Relaxed structures: In2Ga2P3As

One point defect at a time was put into In2Ga2P3As: Ga vacancy (next to 4 P); In vacancy (next to 4 P). The perfect cell has 32 atoms. Its lattice was held, and the atoms relaxed.

A neutral Ga vacancy (next to 4 P) in In2Ga2P3As (R3m), 32-atom cell, relaxed in PBEsol (Quantum ESPRESSO):
{"group": "R3m", "cell": {"a": 8.063, "c": 39.777}, "sites": [["As", "3a", 0, 0, 0.8089], ["As", "9b", 0.0016, 0.5008, 0.81], ["Ga", "3a", 0, 0, 0.7462], ["Ga", "9b", 0.1669, 0.3338, 0.0813], ["Ga", "9b", 0.1701, 0.3402, 0.5845], ["In", "3a", 0, 0, 0.5044], ["In", "3a", 0, 0, 0.9992], ["In", "9b", 0.0011, 0.5006, 0.506], ["In", "9b", 0.0206, 0.5103, 0.9972], ["P", "3a", 0, 0, 0.0637], ["P", "3a", 0, 0, 0.2967], ["P", "3a", 0, 0, 0.5679], ["P", "9b", 0.0028, 0.5014, 0.3104], ["P", "9b", 0.0036, 0.5018, 0.0623], ["P", "9b", 0.169, 0.338, 0.9023]]}

A neutral In vacancy (next to 4 P) in In2Ga2P3As (R3m), 32-atom cell, spin-polarized, relaxed in PBEsol (Quantum ESPRESSO):
{"group": "R3m", "cell": {"a": 8.063, "c": 39.777}, "sites": [["As", "3a", 0, 0, 0.8087], ["As", "9b", 0.1675, 0.335, 0.1417], ["Ga", "3a", 0, 0, 0.2514], ["Ga", "3a", 0, 0, 0.7466], ["Ga", "9b", 0.0075, 0.5038, 0.7455], ["Ga", "9b", 0.1684, 0.3367, 0.5872], ["In", "3a", 0, 0, 0.5046], ["In", "9b", 0.1672, 0.3344, 0.8364], ["In", "9b", 0.1717, 0.3435, 0.331], ["P", "3a", 0, 0, 0.0591], ["P", "3a", 0, 0, 0.3104], ["P", "3a", 0, 0, 0.5687], ["P", "9b", 0.0003, 0.5002, 0.0625], ["P", "9b", 0.0006, 0.5003, 0.5667], ["P", "9b", 0.1869, 0.3738, 0.6459]]}
